Relaxed structures: BAlNP

Biaxial strain was applied to BAlNP in the (0001) plane. Positive strain is tensile. Indices refer to the conventional cell of the ordered crystal (R3m). The atoms and the rest of the lattice relaxed, so that the only stress is the imposed one.

BAlNP (R3m), -1% biaxial strain in the (0001) plane, relaxed in PBEsol (VASP):
{"group": "R3m", "cell": {"a": 3.127, "c": 15.942}, "sites": [["Al", "3a", 0, 0, 0.0148], ["B", "3a", 0, 0, 0.4849], ["N", "3a", 0, 0, 0.3852], ["P", "3a", 0, 0, 0.8651]]}

BAlNP (R3m), +1% biaxial strain in the (0001) plane, relaxed in PBEsol (VASP):
{"group": "R3m", "cell": {"a": 3.19, "c": 15.845}, "sites": [["Al", "3a", 0, 0, 0.9846], ["B", "3a", 0, 0, 0.5149], ["N", "3a", 0, 0, 0.6153], ["P", "3a", 0, 0, 0.1352]]}

BAlNP (R3m), +2% biaxial strain in the (0001) plane, relaxed in PBEsol (VASP):
{"group": "R3m", "cell": {"a": 3.222, "c": 15.799}, "sites": [["Al", "3a", 0, 0, 0.0157], ["B", "3a", 0, 0, 0.4851], ["N", "3a", 0, 0, 0.3845], ["P", "3a", 0, 0, 0.8647]]}

BAlNP (R3m), +2% biaxial strain in the (0001) plane, other dimensions held, relaxed in PBEsol (VASP):
{"group": "R3m", "cell": {"a": 3.222, "c": 15.893}, "sites": [["Al", "3a", 0, 0, 0.0156], ["B", "3a", 0, 0, 0.485], ["N", "3a", 0, 0, 0.3847], ["P", "3a", 0, 0, 0.8646]]}
